Mg2SO4 (P2/c)

This crystal was modelled from Zn2SO4 (P2/c; itself made from Hg2SO4 by substitution) by replacing Zn by Mg.

Method
PBE: plane-wave DFT (Quantum ESPRESSO), gave the structure
SevenNet-l3i5: machine-learned potential, relaxed for itself
PBEsol: plane-wave DFT (VASP), at the PBE geometry

Computing times, on virtual CPUs of a shared server
Method | k-points | One run
PBE (Quantum ESPRESSO) | 5×7×4 | 2.5 min on 8 CPUs
PBEsol (VASP) | 5×7×4 | not given
SevenNet-l3i5 | n/a | 1 s on 1 CPU
One run is the wall time to compute the 14-atom cell from scratch, at fixed geometry with those k-points, plus any analysis of its bands, orbitals and charges, which differs between methods.

The formation energy's elemental references include the S8 molecule.

Structure
The crystal is monoclinic (P2/c). Its primitive cell in POSCAR format:
Mg2SO4
1.0
5.9498 0 0.0363
0 4.5479 0
-0.5578 0 8.3417
O S Mg
8 2 4
Direct
0.4829 0.2111 0.3934
0.5171 0.2111 0.1066
0.5171 0.7889 0.6066
0.4829 0.7889 0.8934
0.2947 0.5943 0.2262
0.7053 0.5943 0.2738
0.2947 0.4057 0.7262
0.7053 0.4057 0.7738
0.5 0.5884 0.75
0.5 0.4116 0.25
0.7786 0.903 0.4559
0.2214 0.903 0.0441
0.2214 0.097 0.5441
0.7786 0.097 0.9559

Mg has 3 O at 2.10 to 2.29 Å; S has 4 O at 1.48 to 1.51 Å.

Properties
Band gap (eV): PBE gives 1.19, PBEsol gives 1.03
Formation energy (eV/atom): PBE gives −1.496
Volume per atom (Å³): PBE gives 16.13, SevenNet-l3i5 gives 15.71
Bulk modulus (GPa): SevenNet-l3i5 gives 33
Harmonic-mean hole mass (m_e): PBE gives 0.60, PBEsol gives 0.56

In PBE the gap is indirect.

Stability
At 0 K, SevenNet-l3i5 finds no imaginary vibration in a supercell of 56 atoms.